Ba2F5 (Ibam)

The starting structure is a calculated one from the Alexandria database (agm005531221).

How was it computed?
The geometry is from r2SCAN (our DFT code, 500 eV cutoff) under symmetry constraints. Values from PBEsol (our DFT code), the machine-learned potential PET-MAD-S 1.6 and the hybrid HSE06 (our DFT code) follow a separate relaxation.

Computing times, on virtual CPUs of a shared AMD EPYC server
Method | k-points | One run
r2SCAN (our DFT code) | 7×7×7 | 1.9 min on 1 CPU
r2SCAN (VASP) | 7×7×7 | not given
PBEsol (our DFT code) | 7×7×7 | 73 s on 1 CPU
mBEEF (VASP) | 7×7×7 | not given
r2SCAN+SOC (our DFT code) | 7×7×7 | 71 s on 6 CPUs
HSE06 (our DFT code) | 7×7×7 | 1.8 min on 12 CPUs
PET-MAD-S 1.6 | n/a | under 1 s on 1 CPU
One run is the wall time to compute the 14-atom cell from scratch, at fixed geometry with those k-points, plus any analysis of its bands, orbitals and charges, which differs between methods.

HSE06 tends to make a metal's bands too wide and its moments too large, so a GGA is often nearer to measurement. The density of states is a broadened average over interpolated bands, and can be 20% or more from the value at the Fermi level itself.

Where are the atoms?
The crystal is orthorhombic (Ibam). Its primitive cell in extended XYZ format, in Å:
14
Lattice="0 0 4.952 6.9441 0 0 -3.472 6.8494 2.476" pbc="T T T"
F 0 0 3.714
F 0 0 1.238
F 0 3.259 3.714
F 3.472 3.591 3.714
F 3.472 3.591 6.19
F 0 3.259 1.238
F 4.469 1.026 4.952
F -0.997 5.824 2.476
F 0.997 5.824 4.952
F 2.476 1.026 2.476
Ba 1.626 5.221 2.476
Ba 1.846 1.628 4.952
Ba 5.098 1.628 2.476
Ba -1.626 5.221 4.952

What is known of its stability?
At 0 K, PBEsol finds no imaginary vibration at the zone centre, though PET-MAD-S 1.6 finds it unstable, with imaginary vibration in a supercell of 28 atoms (down to 111i cm⁻¹).

What does the calculation predict?
Property | Method and value
Formation energy (eV/atom) | r2SCAN gives −3.540, PBEsol gives −3.308, PET-MAD-S 1.6 gives −3.581, HSE06 gives −3.271
Bulk modulus (GPa) | PBEsol gives 62, PET-MAD-S 1.6 gives 56, HSE06 gives 57
Density of states within 0.4 eV of E_F (states/eV per atom) | r2SCAN gives 0.99, PBEsol gives 0.96, HSE06 gives 0.29
Shear modulus (GPa) | PBEsol gives 26, PET-MAD-S 1.6 gives 21, HSE06 gives 26

The hybrid HSE06 in the program VASP has no result, as it failed a test of convergence.